Relaxed structures: GeBiSbTe4

Sheets with different numbers of (0001) layers were taken from layered GeBiSbTe4, stacked as in the bulk. Each sheet stands free in vacuum, and its atoms and in-plane lattice relaxed.

GeBiSbTe4 (R3m), relaxed in rVV10:
{"group": "R3m", "cell": {"a": 4.386, "c": 42.192}, "sites": [["Bi", "3a", 0, 0, 0.5718], ["Ge", "3a", 0, 0, 0.4305], ["Sb", "3a", 0, 0, 0.0034], ["Te", "3a", 0, 0, 0.1305], ["Te", "3a", 0, 0, 0.2899], ["Te", "3a", 0, 0, 0.7111], ["Te", "3a", 0, 0, 0.8629]]}

A sheet of GeBiSbTe4 (R3m), 1 layer, relaxed in rVV10:
7
Lattice="4.3388 0 0 -2.1694 3.7576 0 0 0 24.2855" pbc="T T F"
Te 0 0 6.419
Ge 2.169 1.253 7.828
Te 0 2.505 10.12
Sb 0 0 11.859
Te 2.169 1.253 13.9
Bi 0 2.505 16.048
Te 0 0 17.85

A sheet of GeBiSbTe4 (R3m), 2 layers, relaxed in rVV10:
14
Lattice="4.3607 0 0 -2.1803 3.7765 0 0 0 38.3476" pbc="T T F"
Te 0 0 6.38
Ge 2.18 1.259 7.778
Te 0 2.518 10.063
Sb 0 0 11.788
Te 2.18 1.259 13.818
Bi 0 2.518 15.954
Te 0 0 17.757
Te 2.18 1.259 20.595
Ge 0 2.518 22.009
Te 0 0 24.256
Sb 2.18 1.259 25.99
Te 0 2.518 28.005
Bi 0 0 30.153
Te 2.18 1.259 31.938
